Relaxed structures: InGa3B2P6

One point defect at a time was put into InGa3B2P6: P vacancy (site 1 of 6); P vacancy (site 5 of 6); H interstitial. The perfect cell has 36 atoms. Its lattice was held, and the atoms relaxed.

A neutral P vacancy (site 1 of 6) in InGa3B2P6 (P3m1), 36-atom cell, spin-polarized, relaxed in PBEsol (VASP):
{"group": "P31m", "cell": {"a": 6.328, "c": 18.559}, "sites": [["B", "3c", 0, 0.3301, 0.9898], ["B", "3c", 0, 0.4381, 0.6746], ["Ga", "1a", 0, 0, 0.1496], ["Ga", "1a", 0, 0, 0.82], ["Ga", "2b", "1/3", "2/3", 0.1501], ["Ga", "2b", "1/3", "2/3", 0.8387], ["Ga", "3c", 0, 0.3283, 0.3251], ["In", "1a", 0, 0, 0.5177], ["In", "2b", "1/3", "2/3", 0.5057], ["P", "1a", 0, 0, 0.0232], ["P", "1a", 0, 0, 0.3792], ["P", "2b", "1/3", "2/3", 0.0226], ["P", "2b", "1/3", "2/3", 0.3719], ["P", "2b", "1/3", "2/3", 0.7118], ["P", "3c", 0, 0.3242, 0.8826], ["P", "3c", 0, 0.3324, 0.1991], ["P", "3c", 0, 0.3484, 0.5785]]}

A neutral P vacancy (site 5 of 6) in InGa3B2P6 (P3m1), 36-atom cell, spin-polarized, relaxed in PBEsol (VASP):
{"group": "P31m", "cell": {"a": 6.328, "c": 18.559}, "sites": [["B", "3c", 0, 0.3349, 0.679], ["B", "3c", 0, 0.4291, 0.9903], ["Ga", "1a", 0, 0, 0.1236], ["Ga", "1a", 0, 0, 0.8454], ["Ga", "2b", "1/3", "2/3", 0.1559], ["Ga", "2b", "1/3", "2/3", 0.8371], ["Ga", "3c", 0, 0.3286, 0.321], ["In", "1a", 0, 0, 0.5079], ["In", "2b", "1/3", "2/3", 0.5048], ["P", "1a", 0, 0, 0.3737], ["P", "1a", 0, 0, 0.7144], ["P", "2b", "1/3", "2/3", 0.0275], ["P", "2b", "1/3", "2/3", 0.3695], ["P", "2b", "1/3", "2/3", 0.711], ["P", "3c", 0, 0.3138, 0.1947], ["P", "3c", 0, 0.3355, 0.573], ["P", "3c", 0, 0.3438, 0.8918]]}

A neutral H interstitial in InGa3B2P6 (P3m1), 36-atom cell, relaxed in PBEsol (VASP):
37
Lattice="0 -6.3281 0 -5.4803 3.164 0 0 0 -18.5593" pbc="T T T"
B -1.81 -5.273 -18.406
B -3.654 -2.101 -18.352
B -0.016 -2.109 -18.406
P -1.798 -5.268 -16.439
P -3.654 -2.086 -16.353
P -0.029 -2.103 -16.439
Ga -1.829 -3.184 -15.482
Ga -3.654 0.085 -15.534
Ga -5.478 3.144 -15.482
P -3.654 0.636 -13.289
P -1.77 -3.254 -13.138
P -0.056 -0.09 -13.138
H -3.654 -1.365 -12.989
B -1.786 -5.204 -12.566
B -0.041 -2.04 -12.566
B -3.654 -2.552 -12.545
P -3.654 -2.292 -10.614
P -0.025 -2.173 -10.607
P -1.802 0.991 -10.607
In -3.654 -0.117 -9.5
In -1.821 -3.251 -9.344
In -0.006 -0.087 -9.344
P -3.654 -0.043 -6.972
P -1.821 -3.206 -6.865
P -0.006 -0.042 -6.865
Ga -3.654 -2.124 -6.015
Ga -5.456 1.001 -6.002
Ga -1.851 1.001 -6.002
P -3.654 -2.123 -3.69
P -5.473 1.027 -3.674
P -1.834 1.027 -3.674
Ga -1.834 -3.182 -2.792
Ga -3.654 -0.027 -2.767
Ga -5.474 3.146 -2.792
P -5.476 -3.163 -0.44
P -1.831 -3.163 -0.44
P -3.654 -0.005 -0.426
